Orthorhombic LaZnGe2 from first principles

The starting structure is a calculated one from the Alexandria database (agm002193515).

Structure relaxed by PBEsol in our DFT code. Also run on that structure: the hybrid HSE06 (our DFT code) and the hybrid HSE12s (our DFT code). Relaxed separately: the machine-learned potential SevenNet-l3i5.

Computing times, on virtual CPUs of a shared AMD EPYC server
Method | k-points | One run
PBEsol (our DFT code) | 9×9×5 | 70 s on 1 CPU
r2SCAN (VASP) | 9×9×5 | not given
MS-B86bl (VASP) | 9×9×5 | not given
HSE06 (our DFT code) | 9×9×5 | 2.3 min on 8 CPUs
HSE12s (our DFT code) | 9×9×5 | 3 min on 8 CPUs
SevenNet-l3i5 | n/a | under 1 s on 1 CPU
One run is the wall time to compute the 8-atom cell from scratch, at fixed geometry with those k-points, plus any analysis of its bands, orbitals and charges, which differs between methods.

PBEsol: This metal's phonons change too much with the k-mesh or smearing to give. HSE06 tends to make a metal's bands too wide and its moments too large, so a GGA is often nearer to measurement. HSE12s tends to make a metal's bands too wide and its moments too large, so a GGA is often nearer to measurement. HSE12s is a refit of the screened hybrid HSE06, with more exact exchange of half the range. The density of states is a broadened average over interpolated bands, and can be 20% or more from the value at the Fermi level itself.

{"space_group": "Cmcm (No. 63)", "abc_angstrom": [4.409, 16.968, 4.443], "angles": [90, 90, 90], "sites": [["Zn", "4c", 0, 0.676, 0.25], ["Ge", "4c", 0, 0.5336, 0.25], ["Ge", "4c", 0, 0.25, 0.25], ["La", "4c", 0, 0.1035, 0.75]]}

Property | Method and value
Formation energy (eV/atom) | PBEsol gives −0.588, SevenNet-l3i5 gives −0.571
Volume per atom (Å³) | PBEsol gives 20.77, SevenNet-l3i5 gives 21.62
Bulk modulus (GPa) | PBEsol gives 79, SevenNet-l3i5 gives 73
Density of states at E_F (states/eV per atom) | PBEsol gives 0.36, HSE06 gives 0.28, HSE12s gives 0.28

It has no band gap in PBEsol, and the states at the Fermi level are mainly La d and Ge p. It has none in HSE06 or HSE12s either. PBEsol in the program GPAW has no result, as it didn't converge within the allowed steps.

At 0 K, SevenNet-l3i5 finds no imaginary vibration in a supercell of 32 atoms.